Crystal record: SrCa3S2Cl4 (Pm)

SrCa3S2Cl4 was derived from Ca2SCl2 (R-3m) by replacing 25% of the Ca by Sr in an ordered pattern.

How was it computed?
Structure relaxed by r2SCAN+D3(BJ) in a DFT program. Relaxed separately: the hybrid HSE06+D3(BJ) and rVV10.

Computing times, on virtual CPUs of a shared AMD EPYC server
Method | k-points | One run
r2SCAN+D3(BJ) | 6×4×3 | 98 s on 1 CPU
rVV10 | 6×4×3 | 54 s on 1 CPU
HSE06+D3(BJ) | 4×3×2 | 89 s on 1 CPU
One run is the wall time to compute the 10-atom cell from scratch, at fixed geometry with those k-points, plus any analysis of its bands, orbitals and charges, which differs between methods. Semilocal runs correct the energies, forces and stresses of HSE06+D3(BJ) for a coarse k-mesh, and a single run's time leaves them out.

The formation energy's elemental references include the S8 molecule. HSE06+D3(BJ): In tests on layered crystals, this functional made a layer's own lattice about 1% too small, and put the layers about 3% too close. The HSE06+D3(BJ) k-mesh is coarse, which can put its gap about 0.05 eV off.

Where are the atoms?
Monoclinic, Pm (No. 6), with a = 7.126 Å, b = 4.106 Å, c = 9.385 Å, β = 104.9°
S 1a (0.998, 0, 0.005), 1b (0.505, 1/2, 0.006)
Cl 1a (0.780, 0, 0.337), 1b (0.279, 1/2, 0.333), 1a (0.240, 0, 0.652), 1b (0.698, 1/2, 0.664)
Sr 1b (0.102, 1/2, 0.808)
Ca 1a (0.608, 0, 0.828), 1b (0.895, 1/2, 0.184), 1a (0.395, 0, 0.183)

What does the calculation predict?
Band gap (eV): r2SCAN+D3(BJ) gives 4.09, HSE06+D3(BJ) gives 4.75, rVV10 gives 3.52
Formation energy (eV/atom): r2SCAN+D3(BJ) gives −2.694, HSE06+D3(BJ) gives −2.636, rVV10 gives −2.519
Volume per atom (Å³): r2SCAN+D3(BJ) gives 26.54, HSE06+D3(BJ) gives 25.64, rVV10 gives 26.65
Bulk modulus (GPa): r2SCAN+D3(BJ) gives 24, HSE06+D3(BJ) gives 29, rVV10 gives 27

In r2SCAN+D3(BJ) the gap is indirect; the valence edge is mainly S p; the conduction edge is mainly Ca d and Sr d.

What is known of its stability?
At 0 K, rVV10 finds no imaginary vibration at the zone centre. Its r2SCAN+D3(BJ) energy of mixing from Ca2SCl2 and Sr2SCl2 in the R-3m structure is +7 meV/atom.